Computed properties of Fe2GeS4 (I-42m)

Fe2GeS4 was built from Mn2GeSe4 (I-42m) by replacing Se by S, then replacing Mn by Fe.

How was it computed?
We optimised the atoms and lattice with plane-wave PBEsol, keeping the symmetry. For comparison we relaxed it with the machine-learned potential PET-OMat-S and r2SCAN.

Computing times, on virtual CPUs of a shared AMD EPYC server
Method | k-points | One run
PBEsol | 10×10×10 | 2.8 min on 1 CPU
r2SCAN | 10×10×10 | 2.2 min on 1 CPU
PET-OMat-S | n/a | under 1 s on 1 CPU
PBEsol+DMFT (w2dynamics) | 8×8×8 | not given
One run is the wall time to compute the 7-atom cell from scratch, at fixed geometry with those k-points, plus any analysis of its bands, orbitals and charges, which differs between methods. DMFT's k-points and times are for primitive cells, which can have fewer atoms, and one run covers its bands and all the iterations of its loop.

The formation energy's elemental references include the S8 molecule. The density of states is a broadened average over interpolated bands, and can be 20% or more from the value at the Fermi level itself. Bulk Fe2GeS4 was computed with one antiparallel order, which can lower its symmetry. At its relaxed geometry under PBEsol, the parallel order ends about 330 meV per magnetic atom higher, and no other order was tried.

Where are the atoms?
Tetragonal, I-42m (No. 121), with a = 5.073 Å, c = 10.275 Å
Fe 4d (0, 1/2, 1/4)
Ge 2a (0, 0, 0)
S 8i (0.239, 0.239, 0.3722)

What is known of its stability?
At 0 K, PBEsol finds no imaginary vibration at the zone centre.

What does the calculation predict?
Band gap (eV): PBEsol gives 0.00, r2SCAN gives 0.48
Formation energy (eV/atom): PBEsol gives −0.336, PET-OMat-S gives −0.252, r2SCAN gives −0.502
Volume per atom (Å³): PBEsol gives 18.88, PET-OMat-S gives 21.07, r2SCAN gives 20.84
Bulk modulus (GPa): PET-OMat-S gives 34, r2SCAN gives 43
Density of states at E_F (states/eV per atom): PBEsol gives 0.71
Shear modulus (GPa): PET-OMat-S gives 19, r2SCAN gives 23

It has no band gap in PBEsol, and the states at the Fermi level are mainly Fe d. The hybrid HSE06 in a DFT program has no result, as it relaxes the parent to another structure. Dynamical mean-field theory (PBEsol+DMFT in w2dynamics; U = 6.6 eV and J = 0.82 eV on Fe d; a static U of 3 eV on S p) describes the paramagnet at 600 K. Such results depend on U and J, and some true Mott insulators stay metals. The paramagnet is a bad metal, in which d electrons of Fe scatter too strongly to form quasiparticles, so it has no mass enhancement. It has unscreened d moments of up to 3.5 μB.